Relaxed structures: Ga2AlP3

One point defect at a time was put into Ga2AlP3: Al vacancy; P-on-Ga antisite (site 2 of 2); Al interstitial. The perfect cell has 24 atoms. Its lattice was held, and the atoms relaxed.

A neutral Al vacancy in Ga2AlP3 (P3m1), 24-atom cell, relaxed in LDA (VASP):
{"group": "P3m1", "cell": {"a": 7.654, "c": 9.372}, "sites": [["Al", "3d", 0.0023, 0.5012, 0.002], ["Ga", "1b", "1/3", "2/3", 0.6642], ["Ga", "1c", "2/3", "1/3", 0.3378], ["Ga", "3d", 0.1654, 0.3307, 0.3265], ["Ga", "3d", 0.3247, 0.1624, 0.6716], ["P", "1a", 0, 0, 0.7693], ["P", "1b", "1/3", "2/3", 0.412], ["P", "1c", "2/3", "1/3", 0.0852], ["P", "3d", 0.1568, 0.3136, 0.0772], ["P", "3d", 0.3302, 0.1651, 0.4181], ["P", "3d", 0.5003, 0.0006, 0.7484]]}

A neutral P-on-Ga antisite (site 2 of 2) in Ga2AlP3 (P3m1), 24-atom cell, relaxed in LDA (VASP):
{"group": "P3m1", "cell": {"a": 7.654, "c": 9.372}, "sites": [["Al", "1b", "1/3", "2/3", 0.9975], ["Al", "3d", 0.3319, 0.166, 0.0033], ["Ga", "1c", "2/3", "1/3", 0.6697], ["Ga", "3d", 0.1661, 0.3321, 0.6637], ["Ga", "3d", 0.5016, 0.0033, 0.331], ["P", "1a", 0, 0, 0.0981], ["P", "1a", 0, 0, 0.3418], ["P", "1b", "1/3", "2/3", 0.7451], ["P", "1c", "2/3", "1/3", 0.4183], ["P", "3d", 0.0005, 0.5002, 0.0824], ["P", "3d", 0.1687, 0.3375, 0.4121], ["P", "3d", 0.3302, 0.1651, 0.7508]]}

A neutral Al interstitial in Ga2AlP3 (P3m1), 24-atom cell, relaxed in LDA (VASP):
{"group": "P3m1", "cell": {"a": 7.654, "c": 9.372}, "sites": [["Al", "1a", 0, 0, 0.9888], ["Al", "1b", "1/3", "2/3", 0.6309], ["Al", "3d", 0.5086, 0.0172, 0.9964], ["Ga", "1b", "1/3", "2/3", 0.8955], ["Ga", "1c", "2/3", "1/3", 0.3409], ["Ga", "3d", 0.1637, 0.3275, 0.3218], ["Ga", "3d", 0.3299, 0.165, 0.6574], ["P", "1a", 0, 0, 0.7406], ["P", "1b", "1/3", "2/3", 0.3882], ["P", "1c", "2/3", "1/3", 0.0929], ["P", "3d", 0.1654, 0.3308, 0.0732], ["P", "3d", 0.331, 0.1655, 0.4091], ["P", "3d", 0.5001, 0.0003, 0.7381]]}
